Computed properties of K2SrPbI6 (Fm-3m)

K2SrPbI6 was built from Cs2CaPbBr6 (Fm-3m) by replacing Cs by K, then replacing Br by I, then replacing Ca by Sr.

How was it computed?
The geometry is from HSE06 (VASP, 450 eV cutoff) under symmetry constraints. Values from r2SCAN (VASP) and the machine-learned potential PET-OMAD-S follow a separate relaxation.

Computing times, on virtual CPUs of a shared Intel Xeon server
Method | k-points | One run
HSE06 (VASP) | 3×3×3 | not given
r2SCAN (VASP) | 4×4×4 | not given
MS-B86bl (VASP) | 4×4×4 | not given
r2SCAN+D3(BJ) (GPAW) | 4×4×4 | 19 min on 6 CPUs
DD-r2SCANH (VASP) | 2×2×2 | not given
PET-OMAD-S | n/a | under 1 s on 1 CPU
One run is the wall time to compute the 10-atom cell from scratch, at fixed geometry with those k-points, plus any analysis of its bands, orbitals and charges, which differs between methods. One run of DD-r2SCANH (VASP) leaves out the run for its permittivity. Semilocal runs correct the energies, forces and stresses of HSE06 (VASP) for a coarse k-mesh, and a single run's time leaves them out.

A machine-learned potential finds that this structure, once disturbed, distorts and gains at least 91 meV per atom. Spin-orbit coupling is left out of the properties listed below, though the crystal holds I and Pb. The formation energy's elemental references include the I2 molecule.

Where are the atoms?
The crystal is cubic (Fm-3m). Its primitive cell in POSCAR format:
K2SrPbI6
1.0
0 6.3842 6.3842
6.3842 0 6.3842
6.3842 6.3842 0
Sr I K Pb
1 6 2 1
Direct
0 0 0
0.7485 0.2515 0.2515
0.2515 0.7485 0.7485
0.2515 0.7485 0.2515
0.7485 0.2515 0.7485
0.2515 0.2515 0.7485
0.7485 0.7485 0.2515
0.25 0.25 0.25
0.75 0.75 0.75
0.5 0.5 0.5

Sr has 6 I at 3.21 Å; Pb has 6 I at 3.17 Å.

What is known of its stability?
At 0 K, PET-OMAD-S finds it unstable, with imaginary vibration at the zone centre (down to 52i cm⁻¹).

What does the calculation predict?
Property | HSE06 | r2SCAN | PET-OMAD-S
Band gap (eV) | 3.92 | 3.61 | n/a
Formation energy (eV/atom) | −1.403 | −1.527 | −1.320
Volume per atom (Å³) | 52.04 | 51.84 | 49.59
Harmonic-mean electron mass (m_e) | 0.334 | 0.357 | n/a
Harmonic-mean hole mass (m_e) | 0.89 | n/a | n/a

In HSE06 the gap is direct. The hybrid DD-r2SCANH in the program VASP disagrees on the band gap, giving 4.98 eV.